Relaxed structures: Sc4Co2Cu

In Sc4Co2Cu, every Sc atom was replaced by La or Hf. Each began in the structure of Sc4Co2Cu, and the atoms and the lattice relaxed within its symmetry.

Sc4Co2Cu (R-3m), relaxed in PBEsol (VASP):
{"group": "R-3m", "cell": {"a": 4.396, "c": 21.146}, "sites": [["Co", "6c", 0, 0, 0.254], ["Cu", "3a", 0, 0, 0], ["Sc", "6c", 0, 0, 0.129], ["Sc", "6c", 0, 0, 0.3803]]}

Sc4Co2Cu (R-3m), relaxed in GAM (VASP) (doubtful: it relaxed to a cell whose proportions differ from the given one's by over 8%):
{"group": "R-3m", "cell": {"a": 4.655, "c": 20.068}, "sites": [["Co", "6c", 0, 0, 0.2653], ["Cu", "3a", 0, 0, 0], ["Sc", "6c", 0, 0, 0.1363], ["Sc", "6c", 0, 0, 0.3941]]}

Sc4Co2Cu (R-3m), relaxed in WC (SIESTA):
{"group": "R-3m", "cell": {"a": 4.394, "c": 21.11}, "sites": [["Co", "6c", 0, 0, 0.2542], ["Cu", "3a", 0, 0, 0], ["Sc", "6c", 0, 0, 0.1293], ["Sc", "6c", 0, 0, 0.3806]]}

La4Co2Cu (R-3m), unstable to distortion according to a learned potential, relaxed in PBEsol (VASP):
{"group": "R-3m", "cell": {"a": 5.122, "c": 21.732}, "sites": [["Co", "6c", 0, 0, 0.2476], ["Cu", "3a", 0, 0, 0], ["La", "6c", 0, 0, 0.1337], ["La", "6c", 0, 0, 0.3746]]}

La4Co2Cu (R-3m), unstable to distortion according to a learned potential, relaxed in WC (SIESTA):
{"group": "R-3m", "cell": {"a": 5.134, "c": 21.669}, "sites": [["Co", "6c", 0, 0, 0.2476], ["Cu", "3a", 0, 0, 0], ["La", "6c", 0, 0, 0.1329], ["La", "6c", 0, 0, 0.376]]}

Hf4Co2Cu (R-3m), relaxed in PBEsol (VASP):
{"group": "R-3m", "cell": {"a": 4.413, "c": 21.026}, "sites": [["Co", "6c", 0, 0, 0.2521], ["Cu", "3a", 0, 0, 0], ["Hf", "6c", 0, 0, 0.1297], ["Hf", "6c", 0, 0, 0.3805]]}

Hf4Co2Cu (R-3m), relaxed in GAM (VASP):
{"group": "R-3m", "cell": {"a": 4.519, "c": 20.863}, "sites": [["Co", "6c", 0, 0, 0.2585], ["Cu", "3a", 0, 0, 0], ["Hf", "6c", 0, 0, 0.1329], ["Hf", "6c", 0, 0, 0.386]]}

Hf4Co2Cu (R-3m), relaxed in WC (SIESTA):
{"group": "R-3m", "cell": {"a": 4.42, "c": 21.064}, "sites": [["Co", "6c", 0, 0, 0.2524], ["Cu", "3a", 0, 0, 0], ["Hf", "6c", 0, 0, 0.1298], ["Hf", "6c", 0, 0, 0.3806]]}
